Relaxed structures from a DFT study of Ag on Zn's site in ZnInGaO4 (R3m)

They can include metastable forms and reference structures, such as a clean host or a free molecule. Learned potentials proposed many of the starting structures, and made any amorphous part.

A periodic cell (AgGa9In9O36Zn8, charge +3), relaxed in DD-RSH-CAM:
63
Lattice="-4.966 -8.6013 0 4.966 -8.6013 0 -1.6553 -4.7785 8.5883" pbc="T T T"
Zn -0.001 -11.468 0.002
Zn 0.055 -5.765 0.025
O -3.406 -9.502 0.141
Ag 4.119 -8.113 0.137
O 0.03 -15.023 0.531
O 3.093 -9.718 0.532
O 1.881 -6.82 0.521
O 1.672 -12.434 0.566
O -1.698 -12.326 0.6
O -0.107 -9.57 0.6
O -1.626 -6.673 0.574
O 0 -3.857 0.574
O -0.021 -17.19 2.381
Ga -0.001 -15.233 2.548
O -1.644 -14.299 2.51
Ga -1.662 -12.381 2.545
Ga 1.674 -12.434 2.507
O 0.037 -11.489 2.55
O -3.357 -11.36 2.473
Ga -0.04 -9.572 2.545
Ga 3.26 -9.584 2.548
O -1.773 -8.614 2.473
O 1.63 -8.629 2.511
Ga -1.637 -6.691 2.522
Ga 1.717 -6.725 2.512
O 0.064 -5.77 2.454
Ga 0.011 -3.837 2.522
O 1.67 -14.342 2.594
O 3.323 -11.478 2.595
Ga -3.385 -9.514 2.765
O -1.616 -18.068 4.44
O -0.058 -15.369 4.441
O -3.25 -15.326 4.444
O -4.998 -12.496 4.53
O -1.678 -12.394 4.469
O -0.038 -9.552 4.469
O -1.609 -6.625 4.53
O 1.745 -12.476 4.56
O -3.339 -9.54 4.602
In 1.553 -14.429 5.346
In 3.341 -11.332 5.345
In -1.654 -14.339 5.506
In 0.006 -11.471 5.525
In 1.659 -8.6 5.505
In 0.13 -5.809 5.478
In -3.292 -11.485 5.596
In -1.631 -8.608 5.596
In -0.02 -17.19 5.651
O 0.027 -13.416 6.526
O 1.701 -10.516 6.525
O -1.667 -16.239 6.61
O -3.285 -13.395 6.565
O -4.994 -10.552 6.56
O -1.62 -10.532 6.635
O 0.028 -7.658 6.565
O -3.289 -7.6 6.56
O -5.932 -13.78 7.802
Zn -3.336 -18.897 8.48
Zn -0.201 -13.466 8.48
Zn -3.294 -13.312 8.54
Zn -4.875 -10.484 8.52
Zn -3.29 -7.738 8.521
Zn -0.05 -7.693 8.54

A periodic cell (AgGa9In9O36Zn8, charge +2, net moment 1 μB), relaxed in DD-RSH-CAM:
63
Lattice="-4.966 -8.6013 0 4.966 -8.6013 0 -1.6553 -4.7785 8.5883" pbc="T T T"
Ag -0.011 -17.138 0.102
O 0.022 -15.09 0.561
O -1.65 -12.41 0.576
O 1.666 -12.413 0.572
O -3.14 -9.676 0.584
O 3.182 -9.673 0.563
O 0.002 -9.551 0.569
O -1.641 -6.686 0.574
O 1.671 -6.688 0.554
O 0.012 -3.84 0.577
O 0.011 -17.187 2.213
O -1.636 -14.328 2.493
O 1.666 -14.326 2.514
Ga -1.641 -12.415 2.538
Ga 1.668 -12.415 2.542
O -3.307 -11.458 2.527
O 0.019 -11.468 2.515
O 3.324 -11.458 2.515
Ga 0.011 -9.56 2.534
O -1.659 -8.603 2.51
O 1.681 -8.614 2.474
Ga -1.641 -6.681 2.542
Ga 1.672 -6.69 2.523
O 0.017 -5.739 2.507
Ga 0.009 -3.832 2.546
Ga 0.012 -15.223 2.59
Ga -3.266 -9.579 2.625
Ga 3.287 -9.579 2.605
O -1.592 -18.118 4.47
O -3.288 -15.297 4.458
O 0.012 -15.341 4.464
O -4.982 -12.432 4.495
O -1.65 -12.422 4.473
O 1.693 -12.429 4.496
O -3.356 -9.518 4.484
O 0.012 -9.539 4.465
O -1.649 -6.656 4.494
In -1.655 -14.335 5.522
In 1.653 -14.334 5.532
In -3.306 -11.47 5.527
In 0.006 -11.457 5.511
In 3.324 -11.44 5.535
In -1.639 -8.589 5.525
In 1.665 -8.582 5.525
In 0.03 -5.739 5.52
In 0.001 -17.186 5.626
O -1.661 -16.228 6.598
O -3.307 -13.374 6.576
O 0.002 -13.378 6.562
O -4.949 -10.514 6.588
O -1.657 -10.499 6.573
O 1.663 -10.49 6.56
O -3.286 -7.633 6.584
O 0.005 -7.634 6.573
O -1.653 -4.747 6.684
Zn -3.208 -13.315 8.525
Zn -0.08 -13.329 8.524
Zn -4.864 -10.453 8.546
Zn 1.587 -10.446 8.529
Zn -3.291 -7.769 8.538
Zn 0.002 -7.776 8.523
Zn -1.649 -16.244 8.586
Zn -1.644 -10.52 8.569

A periodic cell (AgGa9In9O36Zn8, charge +1), relaxed in DD-RSH-CAM:
63
Lattice="-4.966 -8.6013 0 4.966 -8.6013 0 -1.6553 -4.7785 8.5883" pbc="T T T"
Ag 0.001 -17.182 0.168
O 1.667 -6.685 0.549
O 0.015 -15.094 0.566
O -1.644 -12.411 0.581
O 1.662 -12.416 0.573
O 3.161 -9.653 0.569
O -3.137 -9.648 0.588
O 0.005 -9.556 0.581
O -1.642 -6.685 0.574
O 0.011 -3.82 0.574
O 0.008 -17.192 2.164
Ga 0.011 -15.198 2.519
O -1.659 -14.323 2.527
O 1.685 -14.32 2.534
Ga -1.642 -12.419 2.528
Ga 1.673 -12.423 2.537
O 0.025 -11.472 2.531
O 3.323 -11.486 2.54
Ga -3.223 -9.596 2.523
Ga 0.012 -9.554 2.527
Ga 3.245 -9.596 2.515
O 1.651 -8.585 2.525
Ga -1.634 -6.67 2.545
Ga 1.663 -6.682 2.52
O 0.016 -5.732 2.513
Ga 0.005 -3.834 2.544
O -3.31 -11.492 2.564
O -1.625 -8.572 2.562
O -1.595 -18.124 4.419
O 0.012 -15.342 4.423
O -3.35 -9.523 4.425
O -3.301 -15.286 4.473
O -4.998 -12.449 4.519
O -1.636 -12.417 4.477
O 1.701 -12.439 4.519
O 0.013 -9.558 4.474
O -1.639 -6.632 4.52
In -1.652 -14.335 5.503
In 1.645 -14.345 5.538
In -3.306 -11.466 5.505
In 0.009 -11.46 5.526
In 3.326 -11.435 5.536
In -1.644 -8.591 5.504
In 1.668 -8.587 5.501
In 0.005 -17.195 5.567
In 0.037 -5.74 5.568
O -1.648 -16.238 6.576
O -3.292 -13.366 6.577
O 0 -13.391 6.557
O -4.95 -10.503 6.57
O -1.667 -10.494 6.563
O 1.677 -10.487 6.556
O -3.3 -7.645 6.568
O 0.008 -7.648 6.574
O -1.653 -4.767 6.792
Zn -0.045 -13.364 8.543
Zn 1.626 -10.463 8.54
Zn 0.015 -7.694 8.548
Zn -1.647 -16.24 8.578
Zn -3.252 -13.353 8.55
Zn -4.905 -10.471 8.554
Zn -1.65 -10.505 8.564
Zn -3.306 -7.7 8.553

A periodic cell (AgGa9In9O36Zn8, net moment 1 μB), relaxed in DD-RSH-CAM:
63
Lattice="-4.966 -8.6013 0 4.966 -8.6013 0 -1.6553 -4.7785 8.5883" pbc="T T T"
Zn -0.017 -11.458 0.012
Ag -0.03 -17.182 0.07
O -0.009 -15.052 0.606
O -1.675 -12.417 0.58
O 1.647 -12.419 0.575
O -3.133 -9.66 0.61
O 3.099 -9.669 0.607
O -0.016 -9.543 0.579
O -1.673 -6.681 0.571
O 1.644 -6.684 0.554
O -0.016 -3.812 0.571
O -0.017 -17.191 2.299
Ga -0.015 -15.232 2.515
Ga -1.672 -12.417 2.527
Ga 1.646 -12.418 2.525
O -0.01 -11.462 2.5
Ga -3.282 -9.573 2.514
Ga 3.253 -9.573 2.515
Ga -0.014 -9.545 2.527
Ga -1.661 -6.676 2.537
Ga 1.638 -6.679 2.53
O -0.008 -5.729 2.501
Ga -0.014 -3.824 2.538
O -1.694 -14.322 2.555
O 1.667 -14.321 2.567
O -3.332 -11.487 2.567
O 3.304 -11.485 2.568
O -1.65 -8.572 2.567
O 1.624 -8.573 2.555
O -1.641 -18.127 4.444
O -0.02 -15.317 4.445
O -3.356 -9.531 4.444
O -3.332 -15.278 4.489
O -4.987 -12.436 4.493
O -1.657 -12.409 4.48
O 1.633 -12.411 4.485
O -0.014 -9.562 4.479
O -1.655 -6.665 4.493
In -1.674 -14.33 5.514
In 1.63 -14.332 5.503
In -3.326 -11.459 5.505
In -0.018 -11.457 5.541
In 3.296 -11.446 5.503
In -1.671 -8.591 5.505
In 1.643 -8.587 5.514
In -0.02 -17.19 5.557
In -0.005 -5.73 5.558
O -1.673 -16.235 6.592
O -3.317 -13.36 6.578
O -0.021 -13.381 6.565
O -4.978 -10.501 6.566
O -1.688 -10.493 6.578
O 1.647 -10.491 6.565
O -3.325 -7.639 6.566
O -0.019 -7.648 6.578
O -1.685 -4.759 6.58
Zn -0.052 -13.369 8.55
Zn -4.952 -10.478 8.549
Zn 1.619 -10.472 8.549
Zn -3.333 -7.675 8.549
Zn -3.29 -13.361 8.557
Zn -1.673 -10.502 8.577
Zn -0.006 -7.673 8.557

A periodic cell (AgGa9In9O36Zn8, charge -1), relaxed in DD-RSH-CAM:
63
Lattice="-4.966 -8.6013 0 4.966 -8.6013 0 -1.6553 -4.7785 8.5883" pbc="T T T"
Zn -0.005 -11.466 0.031
Zn -0.006 -5.731 0.007
O -1.674 -12.424 0.572
O 1.669 -12.433 0.577
O -3.146 -9.653 0.632
O -0.01 -9.542 0.572
O -1.669 -6.677 0.571
O 1.656 -6.691 0.561
O -0.019 -3.817 0.571
O 0.002 -15.004 0.676
O 3.062 -9.704 0.677
O -0.019 -17.191 2.518
Ga -0.013 -15.263 2.53
Ga -1.671 -12.42 2.525
Ga 1.652 -12.422 2.51
O -3.316 -11.483 2.537
O -0.016 -11.458 2.468
Ga -3.311 -9.556 2.503
Ga 3.28 -9.559 2.53
Ga -0.011 -9.544 2.526
O -1.645 -8.588 2.538
Ga -1.654 -6.695 2.53
Ga 1.644 -6.683 2.542
O 0.001 -5.734 2.499
Ga 0.005 -3.821 2.529
O -1.705 -14.321 2.58
O 1.687 -14.328 2.617
O 3.321 -11.499 2.618
O 1.618 -8.565 2.581
O 1.576 -12.378 4.442
O -1.67 -18.136 4.473
O -3.318 -15.287 4.508
O -0.026 -15.289 4.473
O -4.91 -12.419 4.457
O -1.65 -12.407 4.486
O -3.32 -9.551 4.466
O -0.012 -9.57 4.487
O -1.631 -6.739 4.458
In 1.643 -14.331 5.432
In 3.302 -11.459 5.431
In -0.008 -17.197 5.531
In -1.665 -14.326 5.547
In -3.313 -11.463 5.522
In -1.661 -8.601 5.522
In 1.643 -8.597 5.547
In 0.004 -5.735 5.517
In -0.012 -11.461 5.554
O -1.677 -4.764 6.308
O -1.656 -16.245 6.606
O -3.31 -13.369 6.592
O -0.006 -13.38 6.581
O -4.978 -10.506 6.562
O -1.674 -10.501 6.6
O 1.654 -10.505 6.58
O -3.321 -7.636 6.561
O -0.009 -7.649 6.592
Zn 0 -19.101 8.543
Zn 1.643 -16.255 8.543
Ag 3.205 -13.322 8.481
Zn -3.316 -13.379 8.582
Zn -0.027 -13.383 8.565
Zn 1.644 -10.488 8.564
Zn -0.003 -7.642 8.581

A periodic cell (AgGa9In9O36Zn8, charge +1, net moment 2 μB), relaxed in DD-RSH-CAM:
63
Lattice="-4.966 -8.6013 0 4.966 -8.6013 0 -1.6553 -4.7785 8.5883" pbc="T T T"
Zn -0.001 -11.469 0.002
Ag 4.861 -8.543 0.087
O 0.051 -15.097 0.588
O -1.67 -12.406 0.574
O 1.651 -12.42 0.581
O 3.177 -9.697 0.584
O -3.2 -9.624 0.573
O -0.022 -9.553 0.572
O -1.643 -6.679 0.576
O 1.683 -6.706 0.556
O -0.003 -3.841 0.577
O -0.003 -17.201 2.31
Ga 0.012 -15.23 2.54
O -1.658 -14.321 2.517
Ga -1.658 -12.412 2.536
Ga 1.658 -12.424 2.538
O 0.002 -11.469 2.508
O -3.319 -11.444 2.508
Ga -0.011 -9.561 2.535
Ga 3.267 -9.597 2.543
O -1.68 -8.608 2.504
O 1.645 -8.607 2.513
Ga -1.647 -6.685 2.541
Ga 1.667 -6.697 2.526
O 0.016 -5.743 2.508
Ga 0 -3.833 2.542
O 1.682 -14.327 2.556
O 3.318 -11.493 2.554
Ga -3.308 -9.56 2.625
O -1.626 -18.134 4.454
O -3.307 -15.295 4.473
O -0.006 -15.329 4.453
O -4.963 -12.436 4.489
O -1.664 -12.415 4.477
O 1.652 -12.422 4.49
O -0.013 -9.553 4.475
O -3.347 -9.536 4.496
O -1.643 -6.689 4.487
In -1.665 -14.337 5.518
In 1.644 -14.342 5.508
In -3.314 -11.471 5.542
In -0.004 -11.465 5.533
In 3.309 -11.455 5.511
In -1.655 -8.598 5.542
In 1.652 -8.593 5.519
In 0.011 -5.741 5.529
In -0.014 -17.194 5.589
O -1.667 -16.239 6.593
O -3.314 -13.377 6.585
O -0.012 -13.392 6.568
O -4.969 -10.513 6.579
O -1.663 -10.508 6.59
O 1.66 -10.495 6.569
O -3.311 -7.642 6.578
O -0.004 -7.644 6.585
O -1.674 -4.769 6.598
Zn -3.23 -13.313 8.537
Zn -0.018 -7.751 8.537
Zn -0.039 -13.388 8.551
Zn -4.905 -10.465 8.554
Zn -1.633 -10.527 8.583
Zn 1.645 -10.474 8.553
Zn -3.319 -7.725 8.551

A periodic cell (AgGa9In9O36Zn8, charge +3, net moment 2 μB), relaxed in DD-RSH-CAM:
63
Lattice="-4.966 -8.6013 0 4.966 -8.6013 0 -1.6553 -4.7785 8.5883" pbc="T T T"
Zn 0.013 -11.476 0.004
O -3.379 -9.515 0.022
Zn 0.031 -5.752 0.014
Ag 4.192 -8.154 0.173
O 1.726 -6.731 0.526
O 0.03 -14.977 0.59
O 1.675 -12.436 0.581
O -1.675 -12.349 0.601
O 3.054 -9.74 0.591
O -0.075 -9.578 0.602
O -1.644 -6.672 0.577
O -0.011 -3.842 0.577
O -0.012 -17.195 2.35
O -3.36 -11.348 2.448
Ga -0.016 -15.217 2.534
O -1.675 -14.293 2.513
Ga -1.663 -12.38 2.548
Ga 1.673 -12.434 2.517
Ga -0.042 -9.572 2.549
Ga 3.238 -9.579 2.534
O -1.784 -8.617 2.451
O 1.609 -8.604 2.513
Ga -1.654 -6.688 2.53
Ga 1.681 -6.704 2.499
O 0.023 -5.747 2.522
Ga -0.001 -3.824 2.53
O 1.671 -14.336 2.633
O 0.035 -11.488 2.551
O 3.318 -11.481 2.634
Ga -3.387 -9.512 2.786
O -1.618 -18.055 4.43
O -0.07 -15.374 4.43
O -3.239 -15.332 4.443
O -4.986 -12.481 4.543
O -1.679 -12.387 4.469
O -0.043 -9.555 4.47
O -1.616 -6.642 4.544
O 1.735 -12.47 4.568
O -3.351 -9.534 4.612
In 1.541 -14.426 5.327
In 3.333 -11.323 5.326
In 0.144 -5.816 5.431
In -1.646 -14.337 5.505
In 0.003 -11.47 5.541
In 1.662 -8.607 5.506
In -3.296 -11.48 5.6
In -1.637 -8.607 5.6
In -0.025 -17.187 5.661
O 0.033 -13.414 6.541
O 1.703 -10.522 6.541
O -1.666 -16.239 6.612
O -3.261 -13.392 6.56
O -5.009 -10.557 6.565
O -1.638 -10.521 6.623
O 0.037 -7.68 6.562
O -3.292 -7.585 6.566
O -5.767 -13.872 7.639
Zn -3.347 -18.954 8.518
Zn -0.157 -13.429 8.519
Zn -3.159 -13.273 8.504
Zn -4.898 -10.474 8.528
Zn -0.017 -7.829 8.506
Zn -3.311 -7.724 8.528

A periodic cell (AgGa9In9O36Zn8, charge +2, net moment 3 μB), relaxed in DD-RSH-CAM:
63
Lattice="-4.966 -8.6013 0 4.966 -8.6013 0 -1.6553 -4.7785 8.5883" pbc="T T T"
Zn 0.003 -11.459 0.007
Ag -4.945 -8.602 0.037
O -0.003 -15.123 0.572
O -1.651 -12.421 0.568
O 1.664 -12.418 0.571
O -3.146 -9.639 0.574
O 3.173 -9.62 0.571
O 0.009 -9.546 0.568
O -1.637 -6.687 0.575
O 1.657 -6.68 0.562
O 0.017 -3.823 0.575
O 0.018 -17.202 2.285
O -1.624 -14.337 2.488
O 1.647 -14.34 2.492
Ga -1.639 -12.417 2.538
Ga 1.661 -12.415 2.535
O 0.013 -11.464 2.499
O -3.295 -11.446 2.507
O 3.321 -11.441 2.492
Ga 0.012 -9.557 2.539
O -1.657 -8.607 2.507
O 1.683 -8.609 2.488
Ga -1.643 -6.687 2.537
Ga 1.672 -6.687 2.527
O 0.015 -5.731 2.508
Ga 0.014 -3.817 2.538
Ga 0.008 -15.264 2.627
Ga -3.273 -9.567 2.637
Ga 3.301 -9.561 2.627
O -1.596 -18.123 4.494
O -3.284 -15.295 4.461
O 0.009 -15.343 4.494
O -4.967 -12.413 4.474
O -1.651 -12.425 4.47
O 1.686 -12.43 4.473
O -3.347 -9.524 4.505
O 0.014 -9.542 4.47
O -1.655 -6.676 4.474
In -1.652 -14.333 5.534
In 1.655 -14.337 5.521
In -3.302 -11.467 5.534
In 0.007 -11.46 5.506
In 3.323 -11.449 5.521
In -1.642 -8.591 5.535
In 1.666 -8.586 5.535
In 0.028 -5.737 5.487
In 0.006 -17.194 5.648
O -1.664 -16.229 6.608
O -3.308 -13.372 6.571
O 0.007 -13.371 6.563
O -4.957 -10.525 6.603
O -1.65 -10.503 6.581
O 1.662 -10.504 6.563
O -3.284 -7.628 6.604
O 0.006 -7.632 6.571
O -1.639 -4.776 6.582
Zn -3.203 -13.318 8.525
Zn -0.092 -13.312 8.522
Zn 1.561 -10.449 8.521
Zn 0.01 -7.752 8.525
Zn -4.858 -10.458 8.557
Zn -1.648 -10.505 8.573
Zn -3.294 -7.749 8.557

A periodic cell (AgGa9In9O36Zn8, charge +3, net moment 2 μB), relaxed in HSE06:
63
Lattice="-4.966 -8.6013 0 4.966 -8.6013 0 -1.6553 -4.7785 8.5883" pbc="T T T"
Zn 0.02 -11.481 0.004
O -3.379 -9.516 0.009
Zn 0.027 -5.75 0.013
Ag 4.163 -8.138 0.089
O 1.71 -6.722 0.52
O 0.031 -14.967 0.572
O 1.678 -12.438 0.574
O -1.667 -12.35 0.597
O 3.045 -9.747 0.572
O -0.071 -9.585 0.597
O -1.648 -6.672 0.574
O -0.012 -3.839 0.574
O -0.001 -17.201 2.323
O -3.355 -11.348 2.441
O -1.781 -8.622 2.442
Ga -0.016 -15.23 2.519
O -1.675 -14.295 2.512
Ga 1.675 -12.435 2.517
Ga 3.25 -9.573 2.519
O 1.611 -8.604 2.512
Ga -1.654 -6.691 2.534
Ga 1.678 -6.702 2.496
O 0.018 -5.744 2.525
Ga 0.002 -3.822 2.534
O 1.673 -14.338 2.637
Ga -1.661 -12.381 2.55
O 0.038 -11.49 2.559
O 3.321 -11.481 2.638
Ga -0.04 -9.573 2.551
Ga -3.39 -9.511 2.782
O -1.608 -18.054 4.427
O -0.066 -15.383 4.427
O -3.246 -15.328 4.444
O -4.982 -12.479 4.547
O -1.681 -12.389 4.475
O -0.042 -9.552 4.475
O -1.615 -6.647 4.548
O 1.733 -12.469 4.573
O -3.351 -9.533 4.614
In 1.545 -14.423 5.346
In 3.332 -11.328 5.344
In 0.136 -5.812 5.443
In -1.646 -14.344 5.504
In 0 -11.468 5.549
In 1.668 -8.603 5.505
In -3.296 -11.48 5.606
In -1.637 -8.607 5.606
In -0.026 -17.186 5.671
O -1.67 -16.237 6.628
O -3.265 -13.395 6.58
O 0.027 -13.413 6.551
O -5.008 -10.562 6.58
O -1.64 -10.52 6.638
O 1.699 -10.517 6.55
O 0.038 -7.676 6.581
O -3.288 -7.583 6.581
O -5.781 -13.865 7.64
Zn -3.356 -18.959 8.514
Zn -0.158 -13.419 8.515
Zn -3.138 -13.266 8.509
Zn -4.894 -10.473 8.527
Zn -0.013 -7.852 8.51
Zn -3.31 -7.729 8.527

A periodic cell (AgGa9In9O36Zn8, charge +2, net moment 3 μB), relaxed in HSE06:
63
Lattice="-4.966 -8.6013 0 4.966 -8.6013 0 -1.6553 -4.7785 8.5883" pbc="T T T"
Zn 0.004 -11.459 -0.001
Ag -4.939 -8.606 0.055
O -0.006 -15.18 0.547
O 3.22 -9.59 0.546
O 1.66 -6.681 0.549
O -1.651 -12.421 0.561
O 1.664 -12.418 0.56
O -3.19 -9.613 0.553
O 0.009 -9.545 0.561
O -1.641 -6.689 0.562
O 0.016 -3.818 0.562
O 0.019 -17.202 2.297
O -1.631 -14.335 2.492
O 1.653 -14.338 2.49
Ga -1.641 -12.419 2.538
Ga 1.664 -12.417 2.531
O -3.297 -11.454 2.509
O 0.013 -11.463 2.498
O 3.322 -11.447 2.49
Ga 0.014 -9.554 2.539
O -1.651 -8.601 2.511
O 1.678 -8.603 2.492
Ga -1.641 -6.685 2.534
Ga 1.67 -6.686 2.523
O 0.015 -5.73 2.512
Ga 0.013 -3.819 2.534
Ga 0.007 -15.258 2.605
Ga -3.265 -9.571 2.618
Ga 3.295 -9.562 2.605
O -1.6 -18.123 4.488
O -3.282 -15.296 4.463
O 0.007 -15.34 4.487
O -4.969 -12.415 4.478
O -1.648 -12.425 4.475
O 1.685 -12.429 4.476
O -3.343 -9.527 4.5
O 0.015 -9.545 4.476
O -1.655 -6.673 4.478
In -1.652 -14.335 5.54
In 1.651 -14.34 5.519
In -3.304 -11.467 5.54
In 0.008 -11.461 5.516
In 3.323 -11.445 5.52
In -1.643 -8.589 5.54
In 1.667 -8.586 5.54
In 0.031 -5.739 5.491
In 0.006 -17.194 5.642
O -1.66 -16.231 6.618
O -3.312 -13.376 6.586
O 0.011 -13.377 6.577
O -4.963 -10.525 6.613
O -1.652 -10.502 6.586
O 1.67 -10.505 6.577
O -3.288 -7.623 6.613
O 0.007 -7.627 6.586
O -1.642 -4.775 6.605
Zn -3.228 -13.333 8.533
Zn -0.069 -13.327 8.528
Zn 1.586 -10.462 8.528
Zn 0.012 -7.722 8.534
Zn -4.885 -10.471 8.563
Zn -1.649 -10.504 8.563
Zn -3.297 -7.72 8.563

A periodic cell (AgGa9In9O36Zn8, charge +1, net moment 2 μB), relaxed in HSE06:
63
Lattice="-4.966 -8.6013 0 4.966 -8.6013 0 -1.6553 -4.7785 8.5883" pbc="T T T"
Ag -0.063 -17.165 0.09
O -3.24 -9.601 0.546
O 1.681 -6.706 0.546
O 0.047 -15.092 0.58
O -1.671 -12.407 0.563
O 1.646 -12.418 0.569
O 3.168 -9.698 0.577
O -0.022 -9.553 0.562
O -1.644 -6.684 0.564
O 0 -3.838 0.565
O -0.014 -17.194 2.319
Ga 0.012 -15.228 2.546
O -1.658 -14.324 2.515
Ga -1.659 -12.413 2.532
Ga 1.656 -12.424 2.533
O -3.319 -11.457 2.515
O 0.001 -11.469 2.507
Ga -0.01 -9.56 2.532
Ga 3.266 -9.598 2.549
O -1.669 -8.601 2.512
O 1.647 -8.607 2.511
Ga -1.641 -6.687 2.538
Ga 1.666 -6.696 2.524
O 0.018 -5.745 2.505
Ga 0.004 -3.837 2.539
O 1.685 -14.327 2.557
O 3.319 -11.496 2.556
Ga -3.3 -9.564 2.581
O -1.625 -18.136 4.462
O -3.302 -15.298 4.475
O -0.004 -15.329 4.459
O -4.964 -12.439 4.491
O -1.659 -12.418 4.477
O 1.648 -12.419 4.49
O -0.007 -9.556 4.477
O -3.348 -9.536 4.477
O -1.642 -6.686 4.49
In -1.663 -14.337 5.528
In 1.646 -14.342 5.511
In -3.313 -11.472 5.538
In -0.004 -11.466 5.542
In 3.311 -11.457 5.514
In -1.654 -8.598 5.538
In 1.653 -8.593 5.53
In 0.014 -5.743 5.54
In -0.01 -17.196 5.593
O -1.665 -16.24 6.606
O -3.314 -13.377 6.597
O -0.007 -13.392 6.582
O -4.966 -10.517 6.589
O -1.666 -10.506 6.595
O 1.662 -10.499 6.583
O -3.307 -7.642 6.588
O -0.005 -7.643 6.597
O -1.674 -4.768 6.597
Zn -0.044 -13.385 8.549
Zn -4.9 -10.466 8.549
Zn -3.317 -7.73 8.547
Zn -1.662 -16.245 8.583
Zn -3.267 -13.338 8.55
Zn -1.636 -10.525 8.576
Zn 1.638 -10.471 8.551
Zn -0.016 -7.707 8.55
